Relaxed structures: Mg3Zn3Se5Te

In Mg3Zn3Se5Te, every Mg atom was replaced by Hg or Pb. Each began in the structure of Mg3Zn3Se5Te, and the atoms and the lattice relaxed within its symmetry.

Mg3Zn3Se5Te (P3m1), relaxed in LDA (SIESTA):
{"group": "P3m1", "cell": {"a": 4.115, "c": 20.127}, "sites": [["Mg", "1b", "1/3", "2/3", 0.0089], ["Mg", "1b", "1/3", "2/3", 0.6601], ["Mg", "1c", "2/3", "1/3", 0.4893], ["Se", "1b", "1/3", "2/3", 0.1361], ["Se", "1b", "1/3", "2/3", 0.446], ["Se", "1c", "2/3", "1/3", 0.2906], ["Se", "1c", "2/3", "1/3", 0.6165], ["Se", "1c", "2/3", "1/3", 0.9657], ["Te", "1b", "1/3", "2/3", 0.7977], ["Zn", "1b", "1/3", "2/3", 0.3255], ["Zn", "1c", "2/3", "1/3", 0.1695], ["Zn", "1c", "2/3", "1/3", 0.8459]]}

Hg3Zn3Se5Te (P3m1), relaxed in r2SCAN (VASP):
{"group": "P3m1", "cell": {"a": 4.228, "c": 20.986}, "sites": [["Hg", "1b", "1/3", "2/3", 0.0113], ["Hg", "1b", "1/3", "2/3", 0.6666], ["Hg", "1c", "2/3", "1/3", 0.4898], ["Se", "1b", "1/3", "2/3", 0.1377], ["Se", "1b", "1/3", "2/3", 0.4402], ["Se", "1c", "2/3", "1/3", 0.2892], ["Se", "1c", "2/3", "1/3", 0.6158], ["Se", "1c", "2/3", "1/3", 0.961], ["Te", "1b", "1/3", "2/3", 0.8], ["Zn", "1b", "1/3", "2/3", 0.3235], ["Zn", "1c", "2/3", "1/3", 0.1721], ["Zn", "1c", "2/3", "1/3", 0.8446]]}

Hg3Zn3Se5Te (P3m1), relaxed in PBEsol (VASP):
{"group": "P3m1", "cell": {"a": 4.203, "c": 20.829}, "sites": [["Hg", "1b", "1/3", "2/3", 0.0112], ["Hg", "1b", "1/3", "2/3", 0.6662], ["Hg", "1c", "2/3", "1/3", 0.4897], ["Se", "1b", "1/3", "2/3", 0.1377], ["Se", "1b", "1/3", "2/3", 0.4407], ["Se", "1c", "2/3", "1/3", 0.2895], ["Se", "1c", "2/3", "1/3", 0.616], ["Se", "1c", "2/3", "1/3", 0.9614], ["Te", "1b", "1/3", "2/3", 0.7997], ["Zn", "1b", "1/3", "2/3", 0.3232], ["Zn", "1c", "2/3", "1/3", 0.1718], ["Zn", "1c", "2/3", "1/3", 0.8447]]}

Hg3Zn3Se5Te (P3m1), relaxed in LDA (SIESTA):
{"group": "P3m1", "cell": {"a": 4.178, "c": 20.265}, "sites": [["Hg", "1b", "1/3", "2/3", 0.0098], ["Hg", "1b", "1/3", "2/3", 0.664], ["Hg", "1c", "2/3", "1/3", 0.4876], ["Se", "1b", "1/3", "2/3", 0.1388], ["Se", "1b", "1/3", "2/3", 0.4423], ["Se", "1c", "2/3", "1/3", 0.2913], ["Se", "1c", "2/3", "1/3", 0.6163], ["Se", "1c", "2/3", "1/3", 0.9632], ["Te", "1b", "1/3", "2/3", 0.7996], ["Zn", "1b", "1/3", "2/3", 0.3226], ["Zn", "1c", "2/3", "1/3", 0.1718], ["Zn", "1c", "2/3", "1/3", 0.8444]]}

Pb3Zn3Se5Te (P3m1), unstable to distortion according to a learned potential, relaxed in r2SCAN (VASP):
{"group": "P3m1", "cell": {"a": 4.176, "c": 24.574}, "sites": [["Pb", "1b", "1/3", "2/3", 0.0181], ["Pb", "1b", "1/3", "2/3", 0.6722], ["Pb", "1c", "2/3", "1/3", 0.4769], ["Se", "1b", "1/3", "2/3", 0.1553], ["Se", "1b", "1/3", "2/3", 0.4154], ["Se", "1c", "2/3", "1/3", 0.2868], ["Se", "1c", "2/3", "1/3", 0.6098], ["Se", "1c", "2/3", "1/3", 0.956], ["Te", "1b", "1/3", "2/3", 0.8156], ["Zn", "1b", "1/3", "2/3", 0.3103], ["Zn", "1c", "2/3", "1/3", 0.1825], ["Zn", "1c", "2/3", "1/3", 0.8529]]}

Pb3Zn3Se5Te (P3m1), unstable to distortion according to a learned potential, relaxed in PBEsol (VASP):
{"group": "P3m1", "cell": {"a": 4.154, "c": 24.161}, "sites": [["Pb", "1b", "1/3", "2/3", 0.0188], ["Pb", "1b", "1/3", "2/3", 0.6729], ["Pb", "1c", "2/3", "1/3", 0.4788], ["Se", "1b", "1/3", "2/3", 0.1538], ["Se", "1b", "1/3", "2/3", 0.4162], ["Se", "1c", "2/3", "1/3", 0.2863], ["Se", "1c", "2/3", "1/3", 0.6095], ["Se", "1c", "2/3", "1/3", 0.9558], ["Te", "1b", "1/3", "2/3", 0.8143], ["Zn", "1b", "1/3", "2/3", 0.311], ["Zn", "1c", "2/3", "1/3", 0.1816], ["Zn", "1c", "2/3", "1/3", 0.8528]]}

Pb3Zn3Se5Te (P3m1), unstable to distortion according to a learned potential, relaxed in LDA (SIESTA):
{"group": "P3m1", "cell": {"a": 4.133, "c": 23.67}, "sites": [["Pb", "1b", "1/3", "2/3", 0.0215], ["Pb", "1b", "1/3", "2/3", 0.6747], ["Pb", "1c", "2/3", "1/3", 0.4791], ["Se", "1b", "1/3", "2/3", 0.1548], ["Se", "1b", "1/3", "2/3", 0.4143], ["Se", "1c", "2/3", "1/3", 0.2852], ["Se", "1c", "2/3", "1/3", 0.6092], ["Se", "1c", "2/3", "1/3", 0.9563], ["Te", "1b", "1/3", "2/3", 0.8145], ["Zn", "1b", "1/3", "2/3", 0.3088], ["Zn", "1c", "2/3", "1/3", 0.1803], ["Zn", "1c", "2/3", "1/3", 0.853]]}
